Relaxed structures: BiSb3Te6

One point defect at a time was put into BiSb3Te6: Te vacancy (site 1 of 6); Te vacancy (site 5 of 6). The perfect cell has 30 atoms. Its lattice was held, and the atoms relaxed.

A neutral Te vacancy (site 1 of 6) in BiSb3Te6 (Cm), 30-atom cell, relaxed in PBE+D3(BJ) (VASP):
29
Lattice="0 7.4479 0 6.4501 3.724 0 -2.15 -1.2413 -19.9808" pbc="T T T"
Sb 2.127 3.711 -18.148
Sb -0.001 0 -18.019
Sb 4.3 7.447 -18.019
Te 2.152 1.253 -16.353
Te 0.011 4.961 -16.353
Te 4.297 4.963 -16.344
Te 0.003 2.485 -13.745
Te 2.158 6.216 -13.7
Te 4.312 9.933 -13.7
Sb 2.141 3.719 -12.011
Sb 0.01 7.448 -11.995
Sb 4.305 7.456 -11.995
Te 0.005 4.98 -10.067
Te 2.165 8.686 -10.067
Te 4.302 4.967 -10.035
Bi -0.003 2.481 -7.971
Bi 2.15 6.217 -7.95
Bi 4.309 9.925 -7.95
Te -0.032 0.027 -6.168
Te 2.182 3.742 -6.178
Te 4.308 7.407 -6.168
Te -0.002 4.966 -3.561
Te 2.149 8.687 -3.561
Sb -0.146 2.398 -1.989
Sb 4.292 2.602 -1.98
Sb 2.249 6.14 -1.98
Te 2.099 3.694 -0.03
Te 0.058 7.417 -0.04
Te 4.302 7.513 -0.04

A neutral Te vacancy (site 5 of 6) in BiSb3Te6 (Cm), 30-atom cell, relaxed in PBE+D3(BJ) (VASP):
29
Lattice="0 7.4479 0 6.4501 3.724 0 -2.15 -1.2413 -19.9808" pbc="T T T"
Te 0.05 2.511 -19.898
Te 2.099 6.238 -19.894
Te 4.302 9.87 -19.894
Sb 2.276 3.797 -17.962
Sb -0.115 0.074 -17.946
Sb 4.307 7.311 -17.946
Te -0.004 4.968 -16.373
Te 2.15 8.684 -16.373
Te -0.035 2.462 -13.774
Te 4.295 2.529 -13.781
Te 2.188 6.179 -13.781
Sb 2.158 3.728 -12.069
Sb -0.004 7.443 -12.088
Sb 4.293 7.447 -12.088
Te -0.01 4.974 -10.099
Te 4.299 4.965 -10.13
Te 2.153 8.676 -10.099
Bi 0.014 2.491 -8.032
Bi 2.141 6.204 -8.043
Bi 4.293 9.924 -8.043
Te -0.004 7.442 -6.251
Te 4.293 7.447 -6.251
Te 2.15 3.724 -6.201
Te 2.144 1.247 -3.577
Te 0.002 4.958 -3.577
Te 4.304 4.968 -3.59
Sb 2.15 6.21 -1.914
Sb 4.303 9.929 -1.914
Sb 0.011 2.489 -1.786
